Magnetic moments of MnAsO2F2 (C2/c)

The starting structure is that of SbFeO2F2 (C2/c), with Fe replaced by Mn, and Sb replaced by As.

VASP relaxed the atoms and the lattice in PBE+U, with PBE PAW potentials (O, F, Mn_pv, As), a 520 eV cutoff, Gaussian smearing of 0.05 eV, U = 3.9 eV on Mn d and 5×5×4 k-points along the computed cell's own vectors. r2SCAN was run once at that geometry, with no U, from the same starting spins. The spins are collinear and spin–orbit coupling is left out, so no moment has an orbital part. An atom's moment is the part within a sphere round it, so the atoms' moments needn't add up to the cell's. In a test, such moments on V to Ni lay typically 0.2 to 0.4 μB from measured ordered moments. In a test, a search of spin orders like the one below ended with antiparallel spins for three in four known antiferromagnets, and with parallel ones for seven in eight ferromagnets.

Computing times, on virtual CPUs of a shared Intel Xeon server
Method | k-points | Work | Runs | Total CPU time
PBE+U (VASP) | 5×5×4 | 1 cell of 12 atoms, relaxed | 5 | 1.8 h
r2SCAN (VASP) | 5×5×4 | 1 cell of 12 atoms, fixed geometry | 1 | 37 min
A total includes any relaxation, mostly from another method's geometry, and further runs for band edges, spin states, other properties or references, whose cells and meshes can differ.

The PBE+U formation energy is against the pure elements, each relaxed by the same method but with no U on Mn. It includes the fitted corrections of Wang et al. (2021) that the Materials Project uses: −0.687 eV for each O, −0.462 eV for each F and −1.668 eV for each Mn. In a test on known compounds, such values lay typically 0.05 eV per atom from measured enthalpies, and over 0.18 in one case of ten. It doesn't show whether the crystal is stable against other compounds.

The crystal is monoclinic, C2/c (No. 15), with a = 11.557 Å, b = 5.156 Å, c = 5.493 Å, β = 104.5°. These and the sites are of the conventional cell, and the computed one has 12 atoms.

Element | Site | Position | Spin moment in PBE+U (μB) | Spin moment in r2SCAN (μB)
O | 8f | 0.0944, 0.0879, 0.4672 | −0.03 | −0.01
F | 8f | 0.1924, 0.4639, 0.1538 | 0.02 | 0.04
Mn | 4d | 1/4, 3/4, 0 | 3.89 | 3.79
As | 4e | 0, 0.1450, 3/4 | 0.01 | 0.02

Net spin moment of the 12-atom cell: PBE+U gives 8.00 μB, r2SCAN gives 7.99 μB
Formation energy: PBE+U gives −2.202 eV/atom
Volume: PBE+U gives 13.21 Å³ per atom

In PBE+U the state given has parallel spins, and a gap at the computed k-points. Its spins started with sizes of 5 μB on Mn. The crystal was first relaxed from a start with parallel spins, and two other patterns of signs were then tried at that geometry. The first state is the one given. The nearest other had antiparallel spins that cancel, and lay 2 meV per atom of Mn above it. So small a difference leaves the true order open. The relaxation kept the symmetry of the atoms and their starting spins. Any distortions of under 0.02 Å were then averaged out.